Relaxed structures: ZnS

Biaxial strain was applied to ZnS in the (0001) plane. Positive strain is tensile. The atoms and the rest of the lattice relaxed, so that the only stress is the imposed one.

ZnS (P63mc), +4.5% biaxial strain in the (0001) plane, relaxed in PBEsol (GPAW):
{"group": "P6_3mc", "cell": {"a": 3.957, "c": 42.119}, "sites": [["S", "2a", 0, 0, 0.1973], ["S", "2a", 0, 0, 0.4115], ["S", "2b", "1/3", "2/3", 0.0546], ["S", "2b", "1/3", "2/3", 0.2687], ["S", "2b", "1/3", "2/3", 0.4829], ["S", "2b", "1/3", "2/3", 0.6259], ["S", "2b", "1/3", "2/3", 0.8401], ["Zn", "2a", 0, 0, 0.1421], ["Zn", "2a", 0, 0, 0.3562], ["Zn", "2b", "1/3", "2/3", 0.2134], ["Zn", "2b", "1/3", "2/3", 0.4276], ["Zn", "2b", "1/3", "2/3", 0.5707], ["Zn", "2b", "1/3", "2/3", 0.7848], ["Zn", "2b", "1/3", "2/3", 0.9992]]}

ZnS (P63mc), +4.5% biaxial strain in the (0001) plane, other dimensions held, relaxed in PBEsol (GPAW):
{"group": "P6_3mc", "cell": {"a": 3.957, "c": 43.297}, "sites": [["S", "2a", 0, 0, 0.1969], ["S", "2a", 0, 0, 0.4111], ["S", "2b", "1/3", "2/3", 0.0541], ["S", "2b", "1/3", "2/3", 0.2683], ["S", "2b", "1/3", "2/3", 0.4825], ["S", "2b", "1/3", "2/3", 0.6255], ["S", "2b", "1/3", "2/3", 0.8397], ["Zn", "2a", 0, 0, 0.1425], ["Zn", "2a", 0, 0, 0.3567], ["Zn", "2b", "1/3", "2/3", 0.2139], ["Zn", "2b", "1/3", "2/3", 0.428], ["Zn", "2b", "1/3", "2/3", 0.5711], ["Zn", "2b", "1/3", "2/3", 0.7853], ["Zn", "2b", "1/3", "2/3", 0.9996]]}
